NiPtO4 (P-3m1)

This crystal was modelled from NiO2 (P-3m1) by making a 1 + 1 superlattice of Ni and Pt (0001) planes.

Structure relaxed by r2SCAN+rVV10 in our DFT code. Also run on that structure: the hybrid HSE06 (VASP) and the hybrid HISS+SOC (our DFT code). Relaxed separately: rVV10 (our DFT code).

Computing times, on virtual CPUs of a shared AMD EPYC server
Method | k-points | One run
r2SCAN+rVV10 (our DFT code) | 10×10×3 | 24 s on 1 CPU
r2SCAN+rVV10 (VASP) | 10×10×3 | not given
rVV10 (our DFT code) | 10×10×3 | 17 s on 1 CPU
r2SCAN (our DFT code) | 10×10×3 | 9.3 s on 1 CPU
HISS+SOC (our DFT code) | 5×5×2 | 2.6 min on 1 CPU
HSE06 (VASP) | 5×5×2 | not given
RPA@r2SCAN (VASP) | n/a | not given
PBEsol+DMFT (w2dynamics) | 20×20×6 | not given
One run is the wall time to compute the 6-atom cell from scratch, at fixed geometry with those k-points, plus any analysis of its bands, orbitals and charges, which differs between methods. Semilocal runs correct the energies, forces and stresses of HISS+SOC (our DFT code) and HSE06 (VASP) for a coarse k-mesh, and a single run's time leaves them out. The RPA's time for a cell covers about twenty starts of its program, on the primitive cell and several k-meshes, which count as one run. DMFT's k-points and times are for primitive cells, which can have fewer atoms, and one run covers its bands and all the iterations of its loop.

The properties listed below are for a state with no moment on Ni. HISS is a doubly range-separated hybrid on PBE, with exact exchange only at middle range. The HSE06 k-mesh is coarse, which can put its gap about 0.05 eV off.

Band gap (eV): r2SCAN+rVV10 gives 0.58, HSE06 gives 1.51, rVV10 gives 0.39, HISS+SOC gives 2.04
Formation energy (eV/atom): r2SCAN+rVV10 gives −0.663, rVV10 gives −0.654
Volume per atom (Å³): r2SCAN+rVV10 gives 10.62, rVV10 gives 11.10
Bulk modulus (GPa): rVV10 gives 79
Harmonic-mean electron mass (m_e): r2SCAN+rVV10 gives 1.133, HSE06 gives 1.103, rVV10 gives 1.046, HISS+SOC gives 1.307
Harmonic-mean hole mass (m_e): r2SCAN+rVV10 gives 2.40, HSE06 gives 1.88, rVV10 gives 2.24, HISS+SOC gives 1.98
Shear modulus (GPa): rVV10 gives 45

In r2SCAN+rVV10 the gap is indirect; the valence edge is mainly O p and Pt d; the conduction edge is mainly Ni d and O p. Dynamical mean-field theory (PBEsol+DMFT in w2dynamics; U = 8.9 eV and J = 0.93 eV on Ni d; a static U of 8 eV on O p) describes the paramagnet at 600 K. Such results depend on U and J, and some true Mott insulators stay metals. The paramagnet is a semimetal, or has a gap too narrow to survive at this temperature. It has no large unscreened d moment.

At 0 K, rVV10 finds no imaginary vibration at the zone centre. The RPA's numerical error is about 5 meV per atom in a crystal with a clear gap and 15 in one without, or at times three times that, so it doesn't resolve smaller differences. Its formation energies count from magnetic elements whose own energies can be 0.1 to 0.2 eV per atom off. In RPA@r2SCAN (VASP), at the r2SCAN+rVV10 geometry, this crystal's formation energy from the elements is −0.519 eV/atom.

The crystal is trigonal (P-3m1). Its primitive cell in extended XYZ format, in Å:
6
Lattice="2.9621 0 0 -1.481 2.5652 0 0 0 8.3868" pbc="T T T"
O 0 1.71 1.038
O 0 1.71 5.057
O 1.481 0.855 3.33
O 1.481 0.855 7.349
Pt 0 0 0
Ni 0 0 4.193

Ni has 6 O at 1.92 Å; Pt has 6 O at 2.00 Å.